Crystal record: La2AgCu (P4/mmm)

The starting structure is a calculated one from the Alexandria database (agm003167152).

How was it computed?
r2SCAN: meta-GGA DFT (our DFT code), gave the structure
HSE06: hybrid DFT (our DFT code), relaxed for itself

Computing times, on virtual CPUs of a shared AMD EPYC server
Method | k-points | One run
r2SCAN (our DFT code) | 11×11×6 | 38 s on 1 CPU
r2SCAN (VASP) | 11×11×6 | not given
r2SCAN+SOC (our DFT code) | 11×11×6 | 98 s on 2 CPUs
HSE06 (our DFT code) | 9×9×5 | 40 s on 4 CPUs
One run is the wall time to compute the 4-atom cell from scratch, at fixed geometry with those k-points, plus any analysis of its bands, orbitals and charges, which differs between methods.

The plasma energy is the unscreened one, from the bands' slopes on the Fermi surface, which was sampled on a fine grid of its own, and not on the k-mesh. It is not the plasmon's energy, which is shifted by transitions between bands. Among metals that have been measured, Drude fits to optical data mostly come within 10% of such values for simple and noble metals. They are up to about 40% lower for transition metals and their compounds, and lower still for strongly correlated ones. The mean over directions is a root mean square. The product ρλ of resistivity and mean free path follows from the Fermi surface alone, which was sampled on a fine grid of its own, and not on the k-mesh. It assumes one mean free path λ for all electrons, and gives neither ρ nor λ by itself. The smaller it is, the less resistivity a thin film's or wire's surfaces add. As a guide to real films it is rough: among metals that have been measured, fits to resistivity against thickness match it for some, and are larger for most, at times tenfold. The mean over directions is a harmonic one. HSE06 tends to make a metal's bands too wide and its moments too large, so a GGA is often nearer to measurement.

Where are the atoms?
The crystal is tetragonal (P4/mmm). Its primitive cell in fractional coordinates:
a, b, c = 3.727, 3.727, 7.453 Å; α, β, γ = 90°, 90°, 90°
Cu 0.5 0.5 0
Ag 0.5 0.5 0.5
La 0 0 0.2315
La 0 0 0.7685

What is known of its stability?
At 0 K, r2SCAN finds no imaginary vibration at the zone centre, though PBEsol in our DFT code finds an imaginary vibration in a supercell of 128 atoms, which may only come from too few k-points.

What does the calculation predict?
Formation energy (eV/atom): r2SCAN gives −0.190, HSE06 gives −0.214
Volume per atom (Å³): r2SCAN gives 25.88, HSE06 gives 26.65
Drude plasma energy (mean over directions), in eV: r2SCAN gives 4.64
Resistivity times mean free path, ρλ (mean over directions), in 10⁻¹⁶ Ω m²: r2SCAN gives 12.4

It has no band gap in r2SCAN. It has none in HSE06 either. LDA in the program GPAW has no result, as it didn't converge within the allowed steps.